Relaxed structures: YRh2Sn

In YRh2Sn, every Rh atom was replaced by Co, Pd or Ir. Each began in the structure of YRh2Sn, and the atoms and the lattice relaxed within its symmetry.

YRh2Sn (I4/mmm), relaxed in LDA (VASP):
{"group": "I4/mmm", "cell": {"a": 4.417, "c": 7.066}, "sites": [["Rh", "4d", 0, 0.5, 0.25], ["Sn", "2b", 0, 0, 0.5], ["Y", "2a", 0, 0, 0]]}

YRh2Sn (I4/mmm), relaxed in r2SCAN+rVV10 (our DFT code):
{"group": "I4/mmm", "cell": {"a": 4.479, "c": 7.096}, "sites": [["Rh", "4d", 0, 0.5, 0.25], ["Sn", "2b", 0, 0, 0.5], ["Y", "2a", 0, 0, 0]]}

YRh2Sn (I4/mmm), relaxed in optB88-vdW (CP2K):
{"group": "I4/mmm", "cell": {"a": 4.541, "c": 7.243}, "sites": [["Rh", "4d", 0, 0.5, 0.25], ["Sn", "2b", 0, 0, 0.5], ["Y", "2a", 0, 0, 0]]}

YCo2Sn (Fm-3m), spin-polarized, relaxed in PBEsol (our DFT code):
{"group": "Fm-3m", "cell": {"a": 6.334}, "sites": [["Co", "8c", 0.25, 0.25, 0.25], ["Sn", "4b", 0, 0, 0.5], ["Y", "4a", 0, 0, 0]]}

YCo2Sn (Fm-3m), spin-polarized, relaxed in r2SCAN+rVV10 (our DFT code):
{"group": "Fm-3m", "cell": {"a": 6.395}, "sites": [["Co", "8c", 0.25, 0.25, 0.25], ["Sn", "4b", 0, 0, 0.5], ["Y", "4a", 0, 0, 0]]}

YCo2Sn (started in Fm-3m), spin-polarized, relaxed in HSE06 (our DFT code) (doubtful):
{"group": "I4/mmm", "cell": {"a": 4.693, "c": 6.639}, "sites": [["Co", "4d", 0, 0.5, 0.25], ["Sn", "2b", 0, 0, 0.5], ["Y", "2a", 0, 0, 0]]}

YPd2Sn (Fm-3m), relaxed in r2SCAN+rVV10 (our DFT code):
{"group": "Fm-3m", "cell": {"a": 6.722}, "sites": [["Pd", "8c", 0.25, 0.25, 0.25], ["Sn", "4b", 0, 0, 0.5], ["Y", "4a", 0, 0, 0]]}

YIr2Sn (I4/mmm), relaxed in PBEsol (our DFT code):
{"group": "I4/mmm", "cell": {"a": 4.396, "c": 7.369}, "sites": [["Ir", "4d", 0, 0.5, 0.25], ["Sn", "2b", 0, 0, 0.5], ["Y", "2a", 0, 0, 0]]}

YIr2Sn (I4/mmm), relaxed in LDA (VASP):
{"group": "I4/mmm", "cell": {"a": 4.373, "c": 7.329}, "sites": [["Ir", "4d", 0, 0.5, 0.25], ["Sn", "2b", 0, 0, 0.5], ["Y", "2a", 0, 0, 0]]}

YIr2Sn (I4/mmm), relaxed in r2SCAN+rVV10 (our DFT code):
{"group": "I4/mmm", "cell": {"a": 4.417, "c": 7.364}, "sites": [["Ir", "4d", 0, 0.5, 0.25], ["Sn", "2b", 0, 0, 0.5], ["Y", "2a", 0, 0, 0]]}

YIr2Sn (I4/mmm), relaxed in HSE06 (our DFT code):
{"group": "I4/mmm", "cell": {"a": 4.42, "c": 7.352}, "sites": [["Ir", "4d", 0, 0.5, 0.25], ["Sn", "2b", 0, 0, 0.5], ["Y", "2a", 0, 0, 0]]}

YIr2Sn (I4/mmm), relaxed in optB88-vdW (CP2K):
{"group": "I4/mmm", "cell": {"a": 4.478, "c": 7.5}, "sites": [["Ir", "4d", 0, 0.5, 0.25], ["Sn", "2b", 0, 0, 0.5], ["Y", "2a", 0, 0, 0]]}

YCo2Sn (I4/mmm), held on the lattice of YRh2Sn, spin-polarized, relaxed in r2SCAN (our DFT code):
{"group": "I4/mmm", "cell": {"a": 4.494, "c": 7.127}, "sites": [["Co", "4d", 0, 0.5, 0.25], ["Sn", "2b", 0, 0, 0.5], ["Y", "2a", 0, 0, 0]]}

YCo2Sn (I4/mmm), held on the lattice of YRh2Sn, spin-polarized, relaxed in PBEsol (our DFT code):
{"group": "I4/mmm", "cell": {"a": 4.452, "c": 7.103}, "sites": [["Co", "4d", 0, 0.5, 0.25], ["Sn", "2b", 0, 0, 0.5], ["Y", "2a", 0, 0, 0]]}

YCo2Sn (I4/mmm), held on the lattice of YRh2Sn, spin-polarized, relaxed in r2SCAN+rVV10 (our DFT code):
{"group": "I4/mmm", "cell": {"a": 4.479, "c": 7.096}, "sites": [["Co", "4d", 0, 0.5, 0.25], ["Sn", "2b", 0, 0, 0.5], ["Y", "2a", 0, 0, 0]]}

YCo2Sn (I4/mmm), held on the lattice of YRh2Sn, spin-polarized, relaxed in HSE06 (our DFT code):
{"group": "I4/mmm", "cell": {"a": 4.478, "c": 7.113}, "sites": [["Co", "4d", 0, 0.5, 0.25], ["Sn", "2b", 0, 0, 0.5], ["Y", "2a", 0, 0, 0]]}
